Relaxed structures: LiAlSn2O6

In LiAlSn2O6, every Al atom was replaced by Sc, Ga, In or La. Each began in the structure of LiAlSn2O6, and the atoms and the lattice relaxed within its symmetry.

LiAlSn2O6 (R3), relaxed in r2SCAN:
{"group": "R3", "cell": {"a": 5.12, "c": 13.956}, "sites": [["Al", "3a", 0, 0, 0.474], ["Li", "3a", 0, 0, 0.0014], ["O", "9b", 0.0011, 0.3543, 0.2046], ["O", "9b", 0.0043, 0.7137, 0.3807], ["Sn", "3a", 0, 0, 0.2722], ["Sn", "3a", 0, 0, 0.778]]}

LiAlSn2O6 (R3), relaxed in PBEsol:
{"group": "R3", "cell": {"a": 5.133, "c": 13.95}, "sites": [["Al", "3a", 0, 0, 0.4741], ["Li", "3a", 0, 0, 0.9997], ["O", "9b", 0.0003, 0.3562, 0.2054], ["O", "9b", 0.0018, 0.7126, 0.3809], ["Sn", "3a", 0, 0, 0.2715], ["Sn", "3a", 0, 0, 0.7772]]}

LiGaSn2O6 (R3), relaxed in r2SCAN:
{"group": "R3", "cell": {"a": 5.179, "c": 14.042}, "sites": [["Ga", "3a", 0, 0, 0.5215], ["Li", "3a", 0, 0, 0.0005], ["O", "9b", 0.0086, 0.3209, 0.1278], ["O", "9b", 0.0442, 0.675, 0.2882], ["Sn", "3a", 0, 0, 0.223], ["Sn", "3a", 0, 0, 0.7256]]}

LiGaSn2O6 (R3), relaxed in PBEsol:
{"group": "R3", "cell": {"a": 5.192, "c": 14.036}, "sites": [["Ga", "3a", 0, 0, 0.5214], ["Li", "3a", 0, 0, 0.002], ["O", "9b", 0.0104, 0.3199, 0.127], ["O", "9b", 0.043, 0.6724, 0.288], ["Sn", "3a", 0, 0, 0.2238], ["Sn", "3a", 0, 0, 0.7262]]}

LiInSn2O6 (R3), relaxed in r2SCAN:
{"group": "R3", "cell": {"a": 5.347, "c": 14.15}, "sites": [["In", "3a", 0, 0, 0.5109], ["Li", "3a", 0, 0, 0.0059], ["O", "9b", 0.0454, 0.3538, 0.7933], ["O", "9b", 0.0472, 0.6893, 0.2916], ["Sn", "3a", 0, 0, 0.2247], ["Sn", "3a", 0, 0, 0.7224]]}

LiInSn2O6 (R3), relaxed in PBEsol:
{"group": "R3", "cell": {"a": 5.356, "c": 14.151}, "sites": [["In", "3a", 0, 0, 0.5111], ["Li", "3a", 0, 0, 0.0071], ["O", "9b", 0.0452, 0.686, 0.2914], ["O", "9b", 0.0457, 0.3565, 0.7925], ["Sn", "3a", 0, 0, 0.2255], ["Sn", "3a", 0, 0, 0.7229]]}

LiLaSn2O6 (R3), relaxed in PBEsol:
{"group": "R3", "cell": {"a": 5.582, "c": 13.893}, "sites": [["La", "3a", 0, 0, 0.4796], ["Li", "3a", 0, 0, 0.0087], ["O", "9b", 0.0614, 0.7186, 0.2989], ["O", "9b", 0.0877, 0.3483, 0.7963], ["Sn", "3a", 0, 0, 0.2252], ["Sn", "3a", 0, 0, 0.7195]]}

LiScSn2O6 (R3), held on the lattice of LiAlSn2O6, relaxed in r2SCAN:
{"group": "R3", "cell": {"a": 5.12, "c": 13.956}, "sites": [["Li", "3a", 0, 0, 0.9892], ["O", "9b", 0.0044, 0.7009, 0.3765], ["O", "9b", 0.0114, 0.3085, 0.8749], ["Sc", "3a", 0, 0, 0.486], ["Sn", "3a", 0, 0, 0.2777], ["Sn", "3a", 0, 0, 0.7744]]}

LiScSn2O6 (R3), held on the lattice of LiAlSn2O6, relaxed in PBEsol:
{"group": "R3", "cell": {"a": 5.133, "c": 13.95}, "sites": [["Li", "3a", 0, 0, 0.0114], ["O", "9b", 0.0337, 0.6683, 0.2897], ["O", "9b", 0.0355, 0.3604, 0.7914], ["Sc", "3a", 0, 0, 0.5142], ["Sn", "3a", 0, 0, 0.2265], ["Sn", "3a", 0, 0, 0.7231]]}
